Crystal record: Ti3Ge (I4/mmm)

The starting structure is a calculated one from the Open Quantum Materials Database.

How was it computed?
Our DFT code relaxed the cell in r2SCAN, with our DFT code's soft PAW datasets, plane waves to 500 eV, Gaussian smearing of 0.1 eV. A copy was also relaxed with the hybrid HSE06 (our DFT code).

Computing times, on virtual CPUs of a shared AMD EPYC server
Method | k-points | One run
r2SCAN (our DFT code) | 11×11×11 | 29 s on 1 CPU
MS2 (GPAW) | 11×11×11 | not given
HSE06 (our DFT code) | 9×9×9 | 36 s on 4 CPUs
One run is the wall time to compute the 4-atom cell from scratch, at fixed geometry with those k-points, plus any analysis of its bands, orbitals and charges, which differs between methods.

The plasma energy is the unscreened one, from the bands' slopes on the Fermi surface, which was sampled on a fine grid of its own, and not on the k-mesh. It is not the plasmon's energy, which is shifted by transitions between bands. Among metals that have been measured, Drude fits to optical data mostly come within 10% of such values for simple and noble metals. They are up to about 40% lower for transition metals and their compounds, and lower still for strongly correlated ones. The mean over directions is a root mean square. The resistivity is only the part that phonons cause in a perfect, ordered crystal, by the Boltzmann equation with harmonic phonons and no thermal expansion. In tests, half of 74 compounds measured 1.1 to 2 times r2SCAN's value, or 1.2 to 2.1 times PBEsol's, in part from their defects. A quarter measured more, carbides often several times as much, and a few about a third less than was computed. With a mean free path under about 3 nm a real metal's resistivity begins to saturate. That is left out, and may be why PBEsol puts titanium's and vanadium's about 25% high. Vanadium's is 60% high in r2SCAN, which makes its coupling too strong. The mean over directions is the inverse of the mean conductivity, and is near a polycrystal's value. HSE06 tends to make a metal's bands too wide and its moments too large, so a GGA is often nearer to measurement.

What does the calculation predict?
Property | r2SCAN | HSE06
Formation energy (eV/atom) | −0.430 | −0.432
Volume per atom (Å³) | 16.06 | 15.98
Resistivity from phonons at 300 K (mean over directions), in μΩ cm | 48.6 | n/a
Drude plasma energy (mean over directions), in eV | 3.72 | n/a

It has no band gap in r2SCAN, and the states at the Fermi level are mainly Ti d. It has none in HSE06 either.

What is known of its stability?
At 0 K, r2SCAN finds no imaginary vibration in a supercell of 256 atoms.

Where are the atoms?
data_Ti3Ge
_symmetry_space_group_name_H-M 'I4/mmm'
_symmetry_Int_Tables_number 139
_cell_length_a 3.873
_cell_length_b 3.873
_cell_length_c 8.568
_cell_angle_alpha 90
_cell_angle_beta 90
_cell_angle_gamma 90
loop_
_atom_site_label
_atom_site_fract_x
_atom_site_fract_y
_atom_site_fract_z
Ti1 0 0 0
Ti2 0 0.5 0.25
Ge1 0 0 0.5